Relaxed structures: Ca4LaB3O10

The amount of S in Ca4LaB3O10 was varied, by putting it in place of one O atom (site 2 of 6) in cells of 54, 36 and 18 atoms. In each cell the atoms and the lattice relaxed.

Ca4LaB3O10 (Cm), relaxed in r2SCAN+SOC:
{"group": "Cm", "cell": {"a": 8.147, "b": 16.048, "c": 3.628, "beta": 101.4}, "sites": [["B", "2a", 0.2592, 0, 0.6258], ["B", "4b", 0.1875, 0.3042, 0.2445], ["Ca", "4b", 0.0003, 0.1144, 0.0022], ["Ca", "4b", 0.3716, 0.1814, 0.6641], ["La", "2a", 0.1471, 0.5, 0.3371], ["O", "2a", 0.3269, 0.5, 0.9204], ["O", "2a", 0.4321, 0, 0.7232], ["O", "4b", 0.0449, 0.3515, 0.2392], ["O", "4b", 0.1743, 0.0748, 0.5775], ["O", "4b", 0.1783, 0.2293, 0.057], ["O", "4b", 0.3402, 0.3312, 0.4435]]}

Ca4LaB3O10 (Cm), relaxed in PBE0+SOC:
{"group": "Cm", "cell": {"a": 8.155, "b": 16.073, "c": 3.632, "beta": 101.46}, "sites": [["B", "2a", 0.2591, 0, 0.6253], ["B", "4b", 0.1882, 0.3038, 0.2459], ["Ca", "4b", 0.3713, 0.1809, 0.663], ["Ca", "4b", 0.4996, 0.3857, 0.002], ["La", "2a", 0.1459, 0.5, 0.3341], ["O", "2a", 0.3243, 0.5, 0.9173], ["O", "2a", 0.4316, 0, 0.7194], ["O", "4b", 0.0464, 0.3515, 0.2372], ["O", "4b", 0.1744, 0.0744, 0.5785], ["O", "4b", 0.1791, 0.2288, 0.063], ["O", "4b", 0.3405, 0.3308, 0.4437]]}

S substituting for O (site 2 of 6) in Ca4LaB3O10 (Cm), 3.33% S, relaxed in HSE06:
54
Lattice="-3.458 -7.9707 -3.6227 -3.458 7.9707 -3.6227 9.0347 0 -3.5537" pbc="T T T"
B -0.328 0 -9.437
O 0.346 -1.191 -9.269
O 0.346 1.191 -9.269
O 3.061 -2.653 -8.815
O 3.061 2.653 -8.815
La 4.385 0 -8.395
B 4.142 -3.141 -8.098
B 4.142 3.141 -8.098
O 4.039 -4.37 -7.5
O 4.039 4.37 -7.5
O -0.078 -3.609 -7.404
O -0.078 3.609 -7.404
Ca 5.536 -6.126 -7.195
Ca 1.47 -1.894 -7.22
Ca 1.47 1.894 -7.22
Ca 5.536 6.126 -7.195
O -5.56 0 -6.961
O 2.784 0 -6.843
S -2.286 0 -6.274
O 5.986 0 -6.096
Ca 2.203 -5.149 -5.962
Ca -1.881 -2.777 -5.97
Ca 6.399 -2.797 -5.962
Ca -1.881 2.777 -5.97
Ca 6.399 2.797 -5.962
Ca 2.203 5.149 -5.962
B -0.541 0 -5.741
O -0.012 -1.215 -5.589
O -0.012 1.215 -5.589
O -1.818 -5.314 -5.19
O 2.387 -2.777 -5.226
O 2.387 2.777 -5.226
O -1.818 5.314 -5.19
La 3.914 0 -4.802
B -0.73 -4.815 -4.496
B 3.463 -3.178 -4.473
B 3.463 3.178 -4.473
B -0.73 4.815 -4.496
O 0.435 -5.543 -4.449
O -3.747 -2.376 -4.448
O 4.608 -2.397 -4.418
O -3.747 2.376 -4.448
O 4.608 2.397 -4.418
O 0.435 5.543 -4.449
O -0.845 -3.585 -3.897
O -0.845 3.585 -3.897
Ca 0.767 -1.91 -3.569
Ca 0.767 1.91 -3.569
O 2.11 0 -3.368
O 5.245 0 -2.551
B -1.689 0 -2.264
O -1.017 -1.19 -2.112
O -1.017 1.19 -2.112
La 3.021 0 -1.312

S substituting for O (site 2 of 6) in Ca4LaB3O10 (Cm), 3.33% S, relaxed in PBEsol:
54
Lattice="-3.4477 -7.9116 -3.608 -3.4477 7.9116 -3.608 8.9735 0 -3.5066" pbc="T T T"
B -0.355 0 -9.371
O 0.322 -1.197 -9.194
O 0.322 1.197 -9.194
O 3.019 -2.626 -8.76
O 3.019 2.626 -8.76
La 4.345 0 -8.336
B 4.103 -3.113 -8.032
B 4.103 3.113 -8.032
O 3.991 -4.34 -7.416
O 3.991 4.34 -7.416
O -0.104 -3.585 -7.33
O -0.104 3.585 -7.33
Ca 1.44 -1.88 -7.173
Ca 1.44 1.88 -7.173
Ca 5.484 -6.083 -7.131
Ca 5.484 6.083 -7.131
O -5.555 0 -6.933
O 2.73 0 -6.799
S -2.294 0 -6.284
O 5.927 0 -6.074
Ca 2.175 -5.105 -5.919
Ca 6.346 -2.782 -5.907
Ca -1.88 -2.747 -5.933
Ca -1.88 2.747 -5.933
Ca 6.346 2.782 -5.907
Ca 2.175 5.105 -5.919
B -0.564 0 -5.706
O -0.034 -1.223 -5.543
O -0.034 1.223 -5.543
O -1.823 -5.302 -5.16
O 2.359 -2.742 -5.194
O 2.359 2.742 -5.194
O -1.823 5.302 -5.16
La 3.874 0 -4.776
B -0.735 -4.788 -4.461
B -0.735 4.788 -4.461
O 0.443 -5.508 -4.415
B 3.436 -3.145 -4.43
O 4.592 -2.369 -4.379
O -3.716 -2.349 -4.436
O -3.716 2.349 -4.436
O 4.592 2.369 -4.379
B 3.436 3.145 -4.43
O 0.443 5.508 -4.415
O -0.864 -3.554 -3.856
O -0.864 3.554 -3.856
Ca 0.753 -1.903 -3.543
Ca 0.753 1.903 -3.543
O 2.066 0 -3.363
O 5.195 0 -2.537
B -1.685 0 -2.26
O -1.013 -1.196 -2.093
O -1.013 1.196 -2.093
La 2.989 0 -1.315

S substituting for O (site 2 of 6) in Ca4LaB3O10 (Cm), 3.33% S, relaxed in r2SCAN:
54
Lattice="-3.4623 -7.9544 -3.6239 -3.4623 7.9544 -3.6239 9.0187 0 -3.5289" pbc="T T T"
B -0.343 0 -9.419
O 0.33 -1.194 -9.241
O 0.33 1.194 -9.241
O 3.043 -2.653 -8.802
O 3.043 2.653 -8.802
La 4.368 0 -8.379
B 4.124 -3.136 -8.073
B 4.124 3.136 -8.073
O 4.013 -4.358 -7.455
O 4.013 4.358 -7.455
O -0.1 -3.609 -7.375
O -0.1 3.609 -7.375
Ca 5.512 -6.113 -7.17
Ca 1.45 -1.894 -7.21
Ca 1.45 1.894 -7.21
Ca 5.512 6.113 -7.17
O -5.585 0 -6.968
O 2.745 0 -6.839
S -2.287 0 -6.3
O 5.97 0 -6.102
Ca 2.19 -5.135 -5.951
Ca -1.89 -2.772 -5.964
Ca -1.89 2.772 -5.964
Ca 2.19 5.135 -5.951
Ca 6.379 -2.799 -5.941
Ca 6.379 2.799 -5.941
B -0.549 0 -5.73
O -0.024 -1.219 -5.571
O -0.024 1.219 -5.571
O -1.826 -5.309 -5.183
O 2.38 -2.758 -5.214
O 2.38 2.758 -5.214
O -1.826 5.309 -5.183
La 3.89 0 -4.801
B -0.738 -4.805 -4.483
B 3.453 -3.165 -4.454
O -3.742 -2.377 -4.457
O -3.742 2.377 -4.457
B 3.453 3.165 -4.454
B -0.738 4.805 -4.483
O 0.435 -5.525 -4.443
O 4.607 -2.392 -4.404
O 4.607 2.392 -4.404
O 0.435 5.525 -4.443
O -0.861 -3.578 -3.873
O -0.861 3.578 -3.873
Ca 0.756 -1.914 -3.559
Ca 0.756 1.914 -3.559
O 2.076 0 -3.373
O 5.24 0 -2.552
B -1.69 0 -2.268
O -1.019 -1.193 -2.104
O -1.019 1.193 -2.104
La 3.008 0 -1.318

S substituting for O (site 2 of 6) in Ca4LaB3O10 (Cm), 3.33% S, relaxed in r2SCAN+SOC:
54
Lattice="-3.4622 -7.9541 -3.6238 -3.4622 7.9541 -3.6238 9.0184 0 -3.5287" pbc="T T T"
B -0.343 0 -9.419
O 0.33 -1.194 -9.241
O 0.33 1.194 -9.241
O 3.043 -2.653 -8.802
O 3.043 2.653 -8.802
La 4.368 0 -8.379
B 4.123 -3.136 -8.072
B 4.123 3.136 -8.072
O 4.013 -4.358 -7.455
O 4.013 4.358 -7.455
O -0.1 -3.609 -7.376
O -0.1 3.609 -7.376
Ca 5.512 -6.112 -7.17
Ca 1.45 -1.894 -7.209
Ca 1.45 1.894 -7.209
Ca 5.512 6.112 -7.17
O -5.584 0 -6.968
O 2.745 0 -6.839
S -2.287 0 -6.299
O 5.97 0 -6.101
Ca 2.19 -5.135 -5.951
Ca -1.891 -2.772 -5.963
Ca -1.891 2.772 -5.963
Ca 2.19 5.135 -5.951
Ca 6.378 -2.799 -5.941
Ca 6.378 2.799 -5.941
B -0.549 0 -5.73
O -0.024 -1.219 -5.571
O -0.024 1.219 -5.571
O -1.826 -5.307 -5.183
O 2.379 -2.758 -5.214
O 2.379 2.758 -5.214
O -1.826 5.307 -5.183
La 3.891 0 -4.801
B -0.738 -4.804 -4.483
B 3.453 -3.165 -4.454
O -3.743 -2.376 -4.456
O -3.743 2.376 -4.456
B 3.453 3.165 -4.454
B -0.738 4.804 -4.483
O 0.434 -5.525 -4.443
O 4.607 -2.392 -4.403
O 4.607 2.392 -4.403
O 0.434 5.525 -4.443
O -0.86 -3.577 -3.873
O -0.86 3.577 -3.873
Ca 0.756 -1.913 -3.559
Ca 0.756 1.913 -3.559
O 2.077 0 -3.373
O 5.24 0 -2.551
B -1.69 0 -2.267
O -1.019 -1.193 -2.103
O -1.019 1.193 -2.103
La 3.008 0 -1.318

S substituting for O (site 2 of 6) in Ca4LaB3O10 (Cm), 3.33% S, relaxed in PBE0+SOC:
54
Lattice="-3.4577 -7.9678 -3.6222 -3.4577 7.9678 -3.6222 9.0313 0 -3.5508" pbc="T T T"
B -0.33 0 -9.433
O 0.344 -1.191 -9.264
O 0.344 1.191 -9.264
O 3.058 -2.653 -8.812
O 3.058 2.653 -8.812
La 4.383 0 -8.392
B 4.14 -3.14 -8.094
B 4.14 3.14 -8.094
O 4.036 -4.368 -7.495
O 4.036 4.368 -7.495
O -0.08 -3.609 -7.4
O -0.08 3.609 -7.4
Ca 5.532 -6.124 -7.192
Ca 1.468 -1.893 -7.218
Ca 1.468 1.893 -7.218
Ca 5.532 6.124 -7.192
O -5.562 0 -6.961
O 2.78 0 -6.841
S -2.285 0 -6.275
O 5.983 0 -6.098
Ca 2.201 -5.146 -5.96
Ca -1.881 -2.776 -5.969
Ca 6.395 -2.797 -5.959
Ca -1.881 2.776 -5.969
Ca 6.395 2.797 -5.959
Ca 2.201 5.146 -5.96
B -0.541 0 -5.739
O -0.013 -1.215 -5.587
O -0.013 1.215 -5.587
O -1.819 -5.313 -5.188
O 2.386 -2.775 -5.224
O 2.386 2.775 -5.224
O -1.819 5.313 -5.188
La 3.912 0 -4.801
B -0.731 -4.813 -4.494
B 3.462 -3.176 -4.47
B 3.462 3.176 -4.47
B -0.731 4.813 -4.494
O 0.435 -5.541 -4.447
O -3.746 -2.376 -4.448
O 4.607 -2.396 -4.416
O -3.746 2.376 -4.448
O 4.607 2.396 -4.416
O 0.435 5.541 -4.447
O -0.846 -3.584 -3.894
O -0.846 3.584 -3.894
Ca 0.765 -1.91 -3.568
Ca 0.765 1.91 -3.568
O 2.106 0 -3.368
O 5.243 0 -2.551
B -1.689 0 -2.265
O -1.018 -1.19 -2.111
O -1.018 1.19 -2.111
La 3.019 0 -1.312

S substituting for O (site 2 of 6) in Ca4LaB3O10 (Cm), 5% S, relaxed in HSE06:
36
Lattice="1.4051 0 -7.2368 -8.4353 0 -0.0758 -4.2177 7.9147 -0.0379" pbc="T T T"
O -5.595 0 -7.08
S -2.36 0 -6.239
Ca -1.942 2.777 -6.011
Ca -6.16 5.137 -6.049
B -0.576 0 -5.79
O -0.031 1.211 -5.658
O -4.249 6.704 -5.696
O -6.039 2.645 -5.317
O -1.821 5.27 -5.279
La -4.81 0 -4.949
B -4.983 3.128 -4.566
B -9.201 4.787 -4.604
O -8.06 5.551 -4.474
O -3.842 2.364 -4.436
O -9.331 3.55 -4.02
O -5.114 4.364 -3.982
Ca -7.727 1.911 -3.658
Ca -3.509 6.003 -3.62
O -6.425 0 -3.384
O -3.076 0 -2.488
Ca -2.705 2.705 -2.399
Ca -6.923 5.209 -2.437
B -1.711 0 -2.23
O -1.028 1.188 -2.096
O -5.245 6.726 -2.134
O -6.76 2.707 -1.701
O -2.542 5.208 -1.663
La -5.301 0 -1.398
B -5.681 3.17 -0.965
B -9.898 4.744 -1.003
O -4.524 2.425 -0.901
O -8.742 5.49 -0.939
O -10.02 3.538 -0.36
O -5.803 4.376 -0.322
Ca -8.372 1.89 -0.144
Ca -4.155 6.024 -0.106

S substituting for O (site 2 of 6) in Ca4LaB3O10 (Cm), 5% S, relaxed in PBEsol:
36
Lattice="1.3672 0 -7.1811 -8.3903 0 -0.1107 -4.1952 7.8489 -0.0553" pbc="T T T"
O -5.606 0 -7.065
S -2.379 0 -6.262
Ca -1.955 2.745 -5.972
Ca -6.15 5.104 -6.027
B -0.613 0 -5.753
O -4.262 6.63 -5.66
O -0.067 1.219 -5.604
O -6.026 2.599 -5.314
O -1.831 5.25 -5.258
La -4.801 0 -4.949
B -4.972 3.092 -4.553
B -9.167 4.757 -4.608
O -8.012 5.514 -4.482
O -3.817 2.335 -4.427
O -9.315 3.521 -4.01
O -5.119 4.328 -3.954
Ca -7.7 1.902 -3.665
Ca -3.505 5.946 -3.61
O -6.432 0 -3.406
O -3.072 0 -2.509
Ca -2.696 2.684 -2.392
Ca -6.891 5.165 -2.447
B -1.706 0 -2.22
O -1.02 1.194 -2.071
O -5.216 6.655 -2.127
O -6.727 2.668 -1.726
O -2.532 5.181 -1.671
La -5.288 0 -1.439
B -5.651 3.139 -0.976
B -9.846 4.71 -1.031
O -8.679 5.45 -0.966
O -4.484 2.399 -0.91
O -9.982 3.502 -0.38
O -5.787 4.347 -0.324
Ca -8.328 1.877 -0.174
Ca -4.133 5.972 -0.119

S substituting for O (site 2 of 6) in Ca4LaB3O10 (Cm), 5% S, relaxed in r2SCAN:
36
Lattice="1.3822 0 -7.217 -8.428 0 -0.1009 -4.214 7.8975 -0.0504" pbc="T T T"
O -5.627 0 -7.09
S -2.366 0 -6.271
Ca -6.175 5.126 -6.052
Ca -1.961 2.772 -6.002
B -0.592 0 -5.775
O -4.264 6.683 -5.682
O -0.05 1.215 -5.632
O -6.046 2.637 -5.328
O -1.832 5.261 -5.277
La -4.816 0 -4.96
B -4.993 3.121 -4.568
B -9.207 4.776 -4.618
O -8.055 5.532 -4.495
O -3.841 2.366 -4.445
O -9.349 3.546 -4.017
O -5.135 4.352 -3.966
Ca -7.732 1.916 -3.671
Ca -3.518 5.982 -3.621
O -6.455 0 -3.41
O -3.073 0 -2.526
Ca -6.92 5.194 -2.454
Ca -2.706 2.704 -2.404
B -1.711 0 -2.235
O -1.028 1.191 -2.085
O -5.242 6.707 -2.135
O -6.751 2.693 -1.72
O -2.537 5.204 -1.67
La -5.309 0 -1.43
B -5.676 3.164 -0.975
B -9.89 4.734 -1.025
O -8.726 5.471 -0.964
O -4.512 2.427 -0.914
O -10.023 3.53 -0.374
O -5.809 4.367 -0.323
Ca -8.368 1.89 -0.167
Ca -4.154 6.007 -0.116

S substituting for O (site 2 of 6) in Ca4LaB3O10 (Cm), 5% S, relaxed in r2SCAN+SOC:
36
Lattice="1.3817 0 -7.2174 -8.4281 0 -0.1014 -4.214 7.8977 -0.0507" pbc="T T T"
O -5.628 0 -7.092
S -2.367 0 -6.272
Ca -6.175 5.126 -6.053
Ca -1.961 2.772 -6.002
B -0.592 0 -5.775
O -4.264 6.683 -5.682
O -0.05 1.215 -5.632
O -6.046 2.636 -5.328
O -1.832 5.262 -5.278
La -4.817 0 -4.961
B -4.993 3.121 -4.568
B -9.207 4.777 -4.619
O -8.056 5.532 -4.496
O -3.842 2.366 -4.446
O -9.349 3.546 -4.018
O -5.135 4.352 -3.967
Ca -7.732 1.916 -3.672
Ca -3.518 5.982 -3.621
O -6.455 0 -3.41
O -3.073 0 -2.526
Ca -6.921 5.194 -2.455
Ca -2.707 2.703 -2.404
B -1.711 0 -2.235
O -1.028 1.191 -2.085
O -5.242 6.707 -2.135
O -6.752 2.694 -1.721
O -2.538 5.203 -1.671
La -5.309 0 -1.431
B -5.677 3.164 -0.976
B -9.891 4.734 -1.026
O -8.726 5.471 -0.965
O -4.512 2.427 -0.914
O -10.023 3.53 -0.374
O -5.809 4.367 -0.323
Ca -8.368 1.89 -0.167
Ca -4.154 6.007 -0.117

S substituting for O (site 2 of 6) in Ca4LaB3O10 (Cm), 5% S, relaxed in PBE0+SOC:
36
Lattice="1.4031 0 -7.234 -8.4326 0 -0.0775 -4.2163 7.912 -0.0388" pbc="T T T"
O -5.596 0 -7.079
S -2.358 0 -6.241
Ca -1.943 2.777 -6.01
Ca -6.159 5.135 -6.048
B -0.577 0 -5.788
O -0.032 1.211 -5.654
O -4.248 6.701 -5.693
O -6.038 2.644 -5.316
O -1.821 5.268 -5.278
La -4.808 0 -4.948
B -4.982 3.126 -4.565
B -9.199 4.786 -4.604
O -8.057 5.549 -4.476
O -3.841 2.363 -4.437
O -9.33 3.55 -4.018
O -5.113 4.362 -3.979
Ca -7.726 1.911 -3.657
Ca -3.509 6.001 -3.619
O -6.426 0 -3.385
O -3.076 0 -2.493
Ca -2.705 2.707 -2.4
Ca -6.921 5.206 -2.439
B -1.712 0 -2.231
O -1.029 1.188 -2.095
O -5.245 6.724 -2.134
O -6.757 2.704 -1.702
O -2.541 5.208 -1.663
La -5.301 0 -1.4
B -5.679 3.169 -0.965
B -9.895 4.743 -1.004
O -4.521 2.424 -0.902
O -8.738 5.488 -0.941
O -10.018 3.538 -0.361
O -5.801 4.375 -0.322
Ca -8.37 1.889 -0.145
Ca -4.154 6.023 -0.106

S substituting for O (site 2 of 6) in Ca4LaB3O10 (Cm), 10% S, relaxed in HSE06:
18
Lattice="0.6803 0 -3.6473 -8.5797 0 -0.1565 -4.2899 7.9144 -0.0783" pbc="T T T"
Ca -7.856 1.96 -3.79
Ca -3.566 5.954 -3.712
O -6.573 0 -3.522
S -3.134 0 -2.855
Ca -7.031 5.189 -2.504
Ca -2.741 2.725 -2.426
B -1.382 0 -2.202
O -5.129 6.705 -2.095
O -0.84 1.21 -2.017
O -6.865 2.648 -1.75
O -2.575 5.266 -1.672
La -5.644 0 -1.449
B -10.091 4.739 -1.098
B -5.801 3.175 -1.02
O -8.917 5.439 -1.014
O -4.627 2.475 -0.936
O -10.27 3.514 -0.493
O -5.98 4.4 -0.415

S substituting for O (site 2 of 6) in Ca4LaB3O10 (Cm), 10% S, relaxed in PBEsol:
18
Lattice="0.6521 0 -3.6178 -8.5241 0 -0.2112 -4.2621 7.8406 -0.1056" pbc="T T T"
Ca -7.83 1.948 -3.808
Ca -3.568 5.893 -3.702
O -6.573 0 -3.558
S -3.113 0 -2.931
Ca -6.992 5.149 -2.522
Ca -2.73 2.692 -2.416
B -1.397 0 -2.191
O -5.119 6.624 -2.088
O -0.857 1.217 -1.982
O -6.828 2.602 -1.793
O -2.565 5.239 -1.687
La -5.612 0 -1.506
B -10.03 4.705 -1.153
O -8.846 5.403 -1.067
O -4.584 2.438 -0.961
B -5.768 3.135 -1.047
O -10.222 3.482 -0.536
O -5.96 4.359 -0.43

S substituting for O (site 2 of 6) in Ca4LaB3O10 (Cm), 10% S, relaxed in r2SCAN:
18
Lattice="0.657 0 -3.6401 -8.5635 0 -0.2081 -4.2818 7.8888 -0.1041" pbc="T T T"
Ca -7.866 1.964 -3.827
Ca -3.584 5.925 -3.723
O -6.6 0 -3.575
S -3.109 0 -2.939
Ca -7.028 5.174 -2.537
Ca -2.746 2.715 -2.433
B -1.387 0 -2.2
O -5.133 6.676 -2.097
O -0.851 1.213 -1.993
O -6.857 2.64 -1.798
O -2.576 5.248 -1.694
La -5.637 0 -1.51
B -10.081 4.722 -1.156
B -5.799 3.166 -1.052
O -8.901 5.417 -1.071
O -4.62 2.471 -0.967
O -10.27 3.503 -0.537
O -5.988 4.386 -0.432

S substituting for O (site 2 of 6) in Ca4LaB3O10 (Cm), 10% S, relaxed in r2SCAN+SOC:
18
Lattice="0.6571 0 -3.6401 -8.5637 0 -0.2078 -4.2819 7.8892 -0.1039" pbc="T T T"
Ca -7.866 1.964 -3.827
Ca -3.584 5.925 -3.723
O -6.599 0 -3.575
S -3.11 0 -2.939
Ca -7.028 5.174 -2.536
Ca -2.746 2.715 -2.433
B -1.387 0 -2.2
O -5.133 6.676 -2.097
O -0.851 1.213 -1.993
O -6.857 2.64 -1.798
O -2.575 5.249 -1.694
La -5.638 0 -1.51
B -10.081 4.723 -1.155
B -5.799 3.167 -1.051
O -8.902 5.418 -1.07
O -4.62 2.471 -0.966
O -10.27 3.503 -0.536
O -5.988 4.386 -0.432

S substituting for O (site 2 of 6) in Ca4LaB3O10 (Cm), 10% S, relaxed in PBE0+SOC:
18
Lattice="0.6777 0 -3.6465 -8.5764 0 -0.162 -4.2882 7.9095 -0.081" pbc="T T T"
Ca -7.856 1.959 -3.794
Ca -3.568 5.95 -3.713
O -6.574 0 -3.528
S -3.13 0 -2.865
Ca -7.029 5.186 -2.508
Ca -2.741 2.723 -2.427
B -1.383 0 -2.202
O -5.129 6.7 -2.095
O -0.841 1.21 -2.014
O -6.862 2.645 -1.754
O -2.574 5.265 -1.673
La -5.642 0 -1.456
B -10.088 4.737 -1.104
B -5.8 3.172 -1.023
O -8.914 5.436 -1.02
O -4.625 2.473 -0.939
O -10.267 3.513 -0.499
O -5.979 4.397 -0.418
